Relaxed structures: In3GaPAs3

Biaxial strain was applied to In3GaPAs3 in the (100) plane. Positive strain is tensile. Indices refer to the conventional cell of the ordered crystal (Pm). The atoms and the rest of the lattice relaxed, so that the only stress is the imposed one.

In3GaPAs3 (Pm), relaxed in PBEsol (VASP):
{"group": "Pm", "cell": {"a": 5.934, "b": 4.19, "c": 16.776, "beta": 90.06}, "sites": [["As", "1a", 0.01, 0, 0.7414], ["As", "1a", 0.011, 0, 0.4979], ["As", "1a", 0.0111, 0, 0.0005], ["As", "1b", 0.4718, 0.5, 0.6236], ["As", "1b", 0.4725, 0.5, 0.3753], ["As", "1b", 0.5107, 0.5, 0.1281], ["Ga", "1a", 0.2431, 0, 0.3753], ["Ga", "1a", 0.2435, 0, 0.62], ["In", "1a", 0.2483, 0, 0.1336], ["In", "1a", 0.2627, 0, 0.8712], ["In", "1b", 0.7428, 0.5, 0.4998], ["In", "1b", 0.7456, 0.5, 0.7468], ["In", "1b", 0.7489, 0.5, 0.9968], ["In", "1b", 0.7618, 0.5, 0.2567], ["P", "1a", 0.0092, 0, 0.2605], ["P", "1b", 0.5071, 0.5, 0.8724]]}

In3GaPAs3 (Pm), relaxed in r2SCAN (VASP):
{"group": "Pm", "cell": {"a": 5.949, "b": 4.203, "c": 16.815, "beta": 90.06}, "sites": [["As", "1a", 0.01, 0, 0.7413], ["As", "1a", 0.0108, 0, 0.0003], ["As", "1a", 0.0109, 0, 0.498], ["As", "1b", 0.4714, 0.5, 0.6235], ["As", "1b", 0.472, 0.5, 0.3754], ["As", "1b", 0.5105, 0.5, 0.1282], ["Ga", "1a", 0.2427, 0, 0.3754], ["Ga", "1a", 0.2432, 0, 0.62], ["In", "1a", 0.2491, 0, 0.1334], ["In", "1a", 0.2629, 0, 0.8712], ["In", "1b", 0.7427, 0.5, 0.4998], ["In", "1b", 0.7461, 0.5, 0.7466], ["In", "1b", 0.7497, 0.5, 0.997], ["In", "1b", 0.7614, 0.5, 0.2568], ["P", "1a", 0.0093, 0, 0.2606], ["P", "1b", 0.5074, 0.5, 0.8724]]}

In3GaPAs3 (Pm), -2.4% biaxial strain in the (100) plane, relaxed in PBEsol (VASP):
{"group": "Pm", "cell": {"a": 6.083, "b": 4.089, "c": 16.373, "beta": 90.06}, "sites": [["As", "1a", 0.0101, 0, 0.7415], ["As", "1a", 0.0108, 0, 0.498], ["As", "1a", 0.011, 0, 0.0003], ["As", "1b", 0.4716, 0.5, 0.6236], ["As", "1b", 0.4725, 0.5, 0.375], ["As", "1b", 0.5105, 0.5, 0.1282], ["Ga", "1a", 0.2434, 0, 0.3755], ["Ga", "1a", 0.2435, 0, 0.6202], ["In", "1a", 0.248, 0, 0.1336], ["In", "1a", 0.2628, 0, 0.8712], ["In", "1b", 0.7425, 0.5, 0.4997], ["In", "1b", 0.7459, 0.5, 0.7465], ["In", "1b", 0.7489, 0.5, 0.9968], ["In", "1b", 0.7619, 0.5, 0.2568], ["P", "1a", 0.0095, 0, 0.2607], ["P", "1b", 0.5072, 0.5, 0.8723]]}

In3GaPAs3 (Pm), -1.2% biaxial strain in the (100) plane, relaxed in PBEsol (VASP):
{"group": "Pm", "cell": {"a": 6.009, "b": 4.139, "c": 16.575, "beta": 90.07}, "sites": [["As", "1a", 0.01, 0, 0.7415], ["As", "1a", 0.0109, 0, 0.498], ["As", "1a", 0.011, 0, 0.0004], ["As", "1b", 0.4718, 0.5, 0.6236], ["As", "1b", 0.4725, 0.5, 0.3752], ["As", "1b", 0.5106, 0.5, 0.1282], ["Ga", "1a", 0.2433, 0, 0.3754], ["Ga", "1a", 0.2435, 0, 0.6201], ["In", "1a", 0.2481, 0, 0.1336], ["In", "1a", 0.2627, 0, 0.8712], ["In", "1b", 0.7427, 0.5, 0.4998], ["In", "1b", 0.7458, 0.5, 0.7467], ["In", "1b", 0.7488, 0.5, 0.9968], ["In", "1b", 0.7619, 0.5, 0.2568], ["P", "1a", 0.0093, 0, 0.2606], ["P", "1b", 0.5071, 0.5, 0.8723]]}

In3GaPAs3 (Pm), +1.2% biaxial strain in the (100) plane, relaxed in PBEsol (VASP):
{"group": "Pm", "cell": {"a": 5.855, "b": 4.24, "c": 16.977, "beta": 90.05}, "sites": [["As", "1a", 0.01, 0, 0.7414], ["As", "1a", 0.0107, 0, 0.4979], ["As", "1a", 0.0112, 0, 0.0005], ["As", "1b", 0.4717, 0.5, 0.6236], ["As", "1b", 0.4723, 0.5, 0.3754], ["As", "1b", 0.5109, 0.5, 0.1281], ["Ga", "1a", 0.2427, 0, 0.3752], ["Ga", "1a", 0.2433, 0, 0.62], ["In", "1a", 0.2487, 0, 0.1336], ["In", "1a", 0.263, 0, 0.8713], ["In", "1b", 0.7426, 0.5, 0.4998], ["In", "1b", 0.7457, 0.5, 0.7469], ["In", "1b", 0.7494, 0.5, 0.9968], ["In", "1b", 0.7617, 0.5, 0.2566], ["P", "1a", 0.009, 0, 0.2605], ["P", "1b", 0.5072, 0.5, 0.8724]]}

In3GaPAs3 (Pm), +2.4% biaxial strain in the (100) plane, relaxed in PBEsol (VASP):
{"group": "Pm", "cell": {"a": 5.775, "b": 4.29, "c": 17.178, "beta": 90.06}, "sites": [["As", "1a", 0.01, 0, 0.7415], ["As", "1a", 0.0104, 0, 0.4979], ["As", "1a", 0.0114, 0, 0.0006], ["As", "1b", 0.4716, 0.5, 0.6236], ["As", "1b", 0.472, 0.5, 0.3755], ["As", "1b", 0.5111, 0.5, 0.128], ["Ga", "1a", 0.2423, 0, 0.3752], ["Ga", "1a", 0.2431, 0, 0.62], ["In", "1a", 0.2491, 0, 0.1337], ["In", "1a", 0.2633, 0, 0.8713], ["In", "1b", 0.7425, 0.5, 0.4997], ["In", "1b", 0.7458, 0.5, 0.747], ["In", "1b", 0.7497, 0.5, 0.9968], ["In", "1b", 0.7617, 0.5, 0.2565], ["P", "1a", 0.0089, 0, 0.2604], ["P", "1b", 0.5073, 0.5, 0.8724]]}

In3GaPAs3 (Pm), +2.4% biaxial strain in the (100) plane, relaxed in r2SCAN (VASP):
{"group": "Pm", "cell": {"a": 5.798, "b": 4.305, "c": 17.219, "beta": 90.06}, "sites": [["As", "1a", 0.0098, 0, 0.7412], ["As", "1a", 0.0108, 0, 0.0004], ["As", "1a", 0.0109, 0, 0.498], ["As", "1b", 0.4715, 0.5, 0.6234], ["As", "1b", 0.472, 0.5, 0.3757], ["As", "1b", 0.5107, 0.5, 0.1282], ["Ga", "1a", 0.2425, 0, 0.3754], ["Ga", "1a", 0.2433, 0, 0.62], ["In", "1a", 0.2493, 0, 0.1334], ["In", "1a", 0.2629, 0, 0.8712], ["In", "1b", 0.743, 0.5, 0.4998], ["In", "1b", 0.7458, 0.5, 0.7467], ["In", "1b", 0.7496, 0.5, 0.997], ["In", "1b", 0.7613, 0.5, 0.2568], ["P", "1a", 0.0092, 0, 0.2606], ["P", "1b", 0.5073, 0.5, 0.8723]]}

In3GaPAs3 (Pm), +2.4% biaxial strain in the (100) plane, other dimensions held, relaxed in PBEsol (VASP):
{"group": "Pm", "cell": {"a": 5.934, "b": 4.29, "c": 17.178, "beta": 90.07}, "sites": [["As", "1a", 0.0096, 0, 0.7417], ["As", "1a", 0.0104, 0, 0.0005], ["As", "1a", 0.0105, 0, 0.498], ["As", "1b", 0.4724, 0.5, 0.6236], ["As", "1b", 0.473, 0.5, 0.3754], ["As", "1b", 0.5105, 0.5, 0.128], ["Ga", "1a", 0.2422, 0, 0.3751], ["Ga", "1a", 0.2429, 0, 0.6202], ["In", "1a", 0.2493, 0, 0.1334], ["In", "1a", 0.2633, 0, 0.8714], ["In", "1b", 0.7427, 0.5, 0.4997], ["In", "1b", 0.7456, 0.5, 0.747], ["In", "1b", 0.7495, 0.5, 0.9968], ["In", "1b", 0.7616, 0.5, 0.2565], ["P", "1a", 0.0092, 0, 0.2602], ["P", "1b", 0.5072, 0.5, 0.8725]]}
